Relaxed structures: CoNi2Cu3Al6

Biaxial strain was applied to CoNi2Cu3Al6 in the (001) plane. Positive strain is tensile. Indices refer to the conventional cell of the ordered crystal (Pm). The atoms and the rest of the lattice relaxed, so that the only stress is the imposed one.

CoNi2Cu3Al6 (Pm), +1.5% biaxial strain in the (001) plane, spin-polarized, relaxed in PBEsol:
{"group": "Pm", "cell": {"a": 6.595, "b": 2.935, "c": 8.146, "beta": 109.93}, "sites": [["Al", "1b", 0.0013, 0.5, 0.7519], ["Al", "1b", 0.0077, 0.5, 0.2487], ["Al", "1b", 0.3219, 0.5, 0.0894], ["Al", "1b", 0.3229, 0.5, 0.5778], ["Al", "1b", 0.6657, 0.5, 0.4141], ["Al", "1b", 0.6809, 0.5, 0.9183], ["Co", "1a", 0.0018, 0, 0.9986], ["Cu", "1a", 0.3383, 0, 0.8384], ["Cu", "1a", 0.6645, 0, 0.6644], ["Cu", "1a", 0.6665, 0, 0.1636], ["Ni", "1a", 0.3333, 0, 0.3363], ["Ni", "1a", 0.9954, 0, 0.4985]]}

CoNi2Cu3Al6 (Pm), +1.5% biaxial strain in the (001) plane, spin-polarized, relaxed in r2SCAN (doubtful):
{"group": "Pm", "cell": {"a": 6.589, "b": 2.945, "c": 8.151, "beta": 109.51}, "sites": [["Al", "1b", 0.0003, 0.5, 0.7511], ["Al", "1b", 0.0086, 0.5, 0.2496], ["Al", "1b", 0.3229, 0.5, 0.0893], ["Al", "1b", 0.3231, 0.5, 0.577], ["Al", "1b", 0.6659, 0.5, 0.4146], ["Al", "1b", 0.6794, 0.5, 0.9183], ["Co", "1a", 0.0013, 0, 0.9985], ["Cu", "1a", 0.3364, 0, 0.8375], ["Cu", "1a", 0.664, 0, 0.6648], ["Cu", "1a", 0.668, 0, 0.1642], ["Ni", "1a", 0.3343, 0, 0.3361], ["Ni", "1a", 0.9959, 0, 0.4989]]}

CoNi2Cu3Al6 (Pm), +3% biaxial strain in the (001) plane, spin-polarized, relaxed in PBEsol:
{"group": "Pm", "cell": {"a": 6.693, "b": 2.978, "c": 8.107, "beta": 111.19}, "sites": [["Al", "1b", 0.0005, 0.5, 0.7512], ["Al", "1b", 0.0087, 0.5, 0.2484], ["Al", "1b", 0.3203, 0.5, 0.0906], ["Al", "1b", 0.3237, 0.5, 0.5798], ["Al", "1b", 0.6665, 0.5, 0.4133], ["Al", "1b", 0.6804, 0.5, 0.9167], ["Co", "1a", 0.0008, 0, 0.998], ["Cu", "1a", 0.3372, 0, 0.8399], ["Cu", "1a", 0.6644, 0, 0.663], ["Cu", "1a", 0.6671, 0, 0.1627], ["Ni", "1a", 0.3343, 0, 0.3384], ["Ni", "1a", 0.996, 0, 0.4978]]}

CoNi2Cu3Al6 (Pm), +3% biaxial strain in the (001) plane, spin-polarized, relaxed in r2SCAN (doubtful):
{"group": "Pm", "cell": {"a": 6.687, "b": 2.988, "c": 8.112, "beta": 110.68}, "sites": [["Al", "1b", 0.0094, 0.5, 0.2498], ["Al", "1b", 0.3221, 0.5, 0.0906], ["Al", "1b", 0.3237, 0.5, 0.5789], ["Al", "1b", 0.6667, 0.5, 0.4138], ["Al", "1b", 0.6785, 0.5, 0.9167], ["Al", "1b", 0.9996, 0.5, 0.7502], ["Co", "1a", 0.0005, 0, 0.9981], ["Cu", "1a", 0.3353, 0, 0.8387], ["Cu", "1a", 0.6637, 0, 0.6633], ["Cu", "1a", 0.6689, 0, 0.1634], ["Ni", "1a", 0.3351, 0, 0.3383], ["Ni", "1a", 0.9965, 0, 0.4983]]}

CoNi2Cu3Al6 (Pm), +4.5% biaxial strain in the (001) plane, spin-polarized, relaxed in PBEsol:
{"group": "Pm", "cell": {"a": 6.791, "b": 3.022, "c": 8.073, "beta": 112.29}, "sites": [["Al", "1b", 0.0098, 0.5, 0.2483], ["Al", "1b", 0.3183, 0.5, 0.0916], ["Al", "1b", 0.3244, 0.5, 0.5814], ["Al", "1b", 0.6675, 0.5, 0.4126], ["Al", "1b", 0.6802, 0.5, 0.9155], ["Al", "1b", 0.9997, 0.5, 0.7506], ["Co", "1a", 0.9994, 0, 0.9972], ["Cu", "1a", 0.3359, 0, 0.8409], ["Cu", "1a", 0.6644, 0, 0.6619], ["Cu", "1a", 0.6678, 0, 0.162], ["Ni", "1a", 0.3354, 0, 0.3404], ["Ni", "1a", 0.997, 0, 0.4975]]}

CoNi2Cu3Al6 (Pm), +4.5% biaxial strain in the (001) plane, spin-polarized, relaxed in r2SCAN (doubtful):
{"group": "Pm", "cell": {"a": 6.785, "b": 3.032, "c": 8.077, "beta": 111.75}, "sites": [["Al", "1b", 0.0103, 0.5, 0.25], ["Al", "1b", 0.3211, 0.5, 0.0917], ["Al", "1b", 0.3241, 0.5, 0.5803], ["Al", "1b", 0.6675, 0.5, 0.4129], ["Al", "1b", 0.6779, 0.5, 0.9156], ["Al", "1b", 0.999, 0.5, 0.7494], ["Co", "1a", 0.9997, 0, 0.9977], ["Cu", "1a", 0.3338, 0, 0.8393], ["Cu", "1a", 0.6632, 0, 0.6618], ["Cu", "1a", 0.6704, 0, 0.1631], ["Ni", "1a", 0.336, 0, 0.3401], ["Ni", "1a", 0.997, 0, 0.498]]}

CoNi2Cu3Al6 (Pm), +4.5% biaxial strain in the (001) plane, other dimensions held, spin-polarized, relaxed in PBEsol:
{"group": "Pm", "cell": {"a": 6.789, "b": 3.022, "c": 8.234, "beta": 109.23}, "sites": [["Al", "1b", 0.0014, 0.5, 0.7518], ["Al", "1b", 0.0089, 0.5, 0.249], ["Al", "1b", 0.32, 0.5, 0.0895], ["Al", "1b", 0.3215, 0.5, 0.5764], ["Al", "1b", 0.665, 0.5, 0.4141], ["Al", "1b", 0.6839, 0.5, 0.9194], ["Co", "1a", 0.0026, 0, 0.9988], ["Cu", "1a", 0.3395, 0, 0.8386], ["Cu", "1a", 0.6641, 0, 0.6646], ["Cu", "1a", 0.6663, 0, 0.1638], ["Ni", "1a", 0.3325, 0, 0.3359], ["Ni", "1a", 0.9944, 0, 0.4981]]}

CoNi2Cu3Al6 (Pm), +4.5% biaxial strain in the (001) plane, other dimensions held, spin-polarized, relaxed in r2SCAN (doubtful):
{"group": "Pm", "cell": {"a": 6.784, "b": 3.032, "c": 8.236, "beta": 108.97}, "sites": [["Al", "1b", 0.0104, 0.5, 0.2505], ["Al", "1b", 0.3216, 0.5, 0.0897], ["Al", "1b", 0.3217, 0.5, 0.5758], ["Al", "1b", 0.6657, 0.5, 0.4146], ["Al", "1b", 0.681, 0.5, 0.9189], ["Al", "1b", 0.9997, 0.5, 0.7504], ["Co", "1a", 0.0014, 0, 0.9984], ["Cu", "1a", 0.336, 0, 0.8374], ["Cu", "1a", 0.6632, 0, 0.6648], ["Cu", "1a", 0.6694, 0, 0.1647], ["Ni", "1a", 0.3346, 0, 0.3363], ["Ni", "1a", 0.9952, 0, 0.4985]]}
